Relaxed structures: Cs2SrZn2Se4

In Cs2SrZn2Se4, a fraction x of the Se atoms was replaced by S. Every composition used one cell of 9 atoms with 4 of these sites, and the atoms and the lattice relaxed.

Cs2SrZn2Se4 (C2/m), relaxed in optB88-vdW (CP2K):
{"group": "C2/m", "cell": {"a": 16.508, "b": 4.316, "c": 8.461, "beta": 109.14}, "sites": [["Cs", "4i", 0.1319, 0, 0.5443], ["Se", "4i", 0.0267, 0.5, 0.7626], ["Se", "4i", 0.2048, 0, 0.1538], ["Sr", "2a", 0, 0, 0], ["Zn", "4i", 0.1702, 0.5, 0.9672]]}

Cs2SrZn2Se3S (Cm), relaxed in PBEsol (our DFT code):
{"group": "Cm", "cell": {"a": 16.068, "b": 4.185, "c": 8.389, "beta": 110.28}, "sites": [["Cs", "2a", 0.1294, 0, 0.5505], ["Cs", "2a", 0.3648, 0.5, 0.4485], ["S", "2a", 0.2065, 0, 0.1373], ["Se", "2a", 0.0259, 0.5, 0.7645], ["Se", "2a", 0.2953, 0.5, 0.8477], ["Se", "2a", 0.4735, 0, 0.2423], ["Sr", "2a", 0.0041, 0, 0.0065], ["Zn", "2a", 0.1728, 0.5, 0.9705], ["Zn", "2a", 0.3278, 0, 0.0322]]}

Cs2SrZn2Se2S2 (C2/m), relaxed in PBEsol (our DFT code):
{"group": "C2/m", "cell": {"a": 16.159, "b": 4.142, "c": 8.154, "beta": 109.63}, "sites": [["Cs", "4i", 0.124, 0, 0.5425], ["S", "4i", 0.0313, 0.5, 0.7729], ["Se", "4i", 0.207, 0, 0.1591], ["Sr", "2a", 0, 0, 0], ["Zn", "4i", 0.1697, 0.5, 0.9679]]}

Cs2SrZn2Se2S2 (C2/m), relaxed in optB88-vdW (CP2K):
{"group": "C2/m", "cell": {"a": 16.393, "b": 4.223, "c": 8.245, "beta": 109.19}, "sites": [["Cs", "4i", 0.1253, 0, 0.5402], ["S", "4i", 0.0297, 0.5, 0.7718], ["Se", "4i", 0.2059, 0, 0.1595], ["Sr", "2a", 0, 0, 0], ["Zn", "4i", 0.1678, 0.5, 0.9651]]}

Cs2SrZn2SeS3 (Cm), relaxed in PBEsol (our DFT code):
{"group": "Cm", "cell": {"a": 15.947, "b": 4.104, "c": 8.134, "beta": 109.88}, "sites": [["Cs", "2a", 0.124, 0, 0.5427], ["Cs", "2a", 0.3708, 0.5, 0.4542], ["S", "2a", 0.0307, 0.5, 0.774], ["S", "2a", 0.207, 0, 0.1455], ["S", "2a", 0.4694, 0, 0.2324], ["Se", "2a", 0.2943, 0.5, 0.8409], ["Sr", "2a", 0.0033, 0, 0.0052], ["Zn", "2a", 0.1713, 0.5, 0.9707], ["Zn", "2a", 0.3291, 0, 0.0344]]}

Cs2SrZn2S4 (C2/m), relaxed in optB88-vdW (CP2K):
{"group": "C2/m", "cell": {"a": 15.925, "b": 4.147, "c": 8.145, "beta": 109.32}, "sites": [["Cs", "4i", 0.1316, 0, 0.5408], ["S", "4i", 0.0297, 0.5, 0.7676], ["S", "4i", 0.205, 0, 0.1479], ["Sr", "2a", 0, 0, 0], ["Zn", "4i", 0.1713, 0.5, 0.9674]]}
